Relaxed structures: AgF2

In a sheet of AgF2, every Ag atom was replaced by Na, Cu or Au. Each began in the structure of AgF2, and the atoms and the in-plane lattice relaxed within its symmetry.

A sheet of AgF2, relaxed in PBEsol (GPAW):
6
Lattice="3.8703 0 0 0 5.9105 0 0 0 14.3805" pbc="T T F"
F 2.379 1.14 6.293
F 3.427 4.095 6.293
Ag 0 0 7.19
Ag 1.935 2.955 7.19
F 0.443 1.815 8.087
F 1.492 4.771 8.087

A sheet of NaF2, unstable to distortion according to a learned potential, relaxed in PBEsol (GPAW):
6
Lattice="4.0862 0 0 0 7.7252 0 0 0 15.1407" pbc="T T F"
Na 0 0 7.57
F 1.022 1.931 7.57
F 3.065 1.931 7.57
Na 2.043 3.863 7.57
F 1.022 5.794 7.57
F 3.065 5.794 7.57

A sheet of CuF2, spin-polarized, relaxed in PBEsol (GPAW):
6
Lattice="3.4 0 0 0 5.2265 0 0 0 14.7329" pbc="T T F"
F 2.051 0.977 6.419
F 3.049 3.59 6.419
Cu 0 0 7.366
Cu 1.7 2.613 7.366
F 0.351 1.636 8.314
F 1.349 4.25 8.314

A sheet of AuF2, relaxed in PBEsol (GPAW):
6
Lattice="4.7597 0 0 0 6.016 0 0 0 14.8454" pbc="T T F"
F 3.245 1.246 6.694
F 3.895 4.254 6.694
Au 0 0 7.423
Au 2.38 3.008 7.423
F 0.865 1.762 8.151
F 1.515 4.77 8.151

A sheet of CuF2, held on the lattice of AgF2, spin-polarized, relaxed in PBEsol (GPAW):
6
Lattice="3.8699 0 0 0 5.9112 0 0 0 14.3805" pbc="T T F"
F 2.906 1.481 6.371
F 2.898 4.436 6.371
Cu 0 0 7.19
Cu 1.935 2.956 7.19
F 0.971 1.475 8.01
F 0.963 4.43 8.01
